Relaxed structures: HfZrTiSe6

Sheets with different numbers of (001) layers were taken from layered HfZrTiSe6, stacked as in the bulk. Indices refer to the conventional cell of the ordered crystal (Cm). Each sheet stands free in vacuum, and its atoms and in-plane lattice relaxed.

A sheet of HfZrTiSe6 (Cm), 1 layer, relaxed in PBE+D3(BJ) (VASP):
9
Lattice="9.6922 -0.0005 0 -0.6926 3.5986 0 0 0 16.2121" pbc="T T F"
Se 8.313 1.6 6.484
Se 4.759 2.782 6.525
Se 2.156 0.415 6.559
Hf 0.035 0.007 8.08
Zr 6.193 1.192 8.125
Ti 2.765 2.398 8.101
Se 4.06 0.781 9.651
Se 0.76 2.012 9.664
Se 6.957 3.205 9.726

A sheet of HfZrTiSe6 (Cm), 2 layers, relaxed in PBE+D3(BJ) (VASP):
18
Lattice="9.6711 -0.0003 0 -0.691 3.5904 0 0 0 22.1821" pbc="T T F"
Se 2.158 0.415 6.544
Se 8.307 1.599 6.452
Se 4.736 2.773 6.489
Hf 0.039 0.008 8.058
Zr 6.182 1.19 8.079
Ti 2.758 2.393 8.1
Se 4.064 0.782 9.633
Se 0.757 2.007 9.651
Se 6.934 3.196 9.684
Se 2.146 0.413 12.55
Se 8.312 1.6 12.498
Se 4.76 2.778 12.504
Hf 0.043 0.008 14.101
Zr 6.187 1.191 14.111
Ti 2.772 2.395 14.071
Se 4.056 0.781 15.634
Se 0.78 2.012 15.673
Se 6.937 3.197 15.728
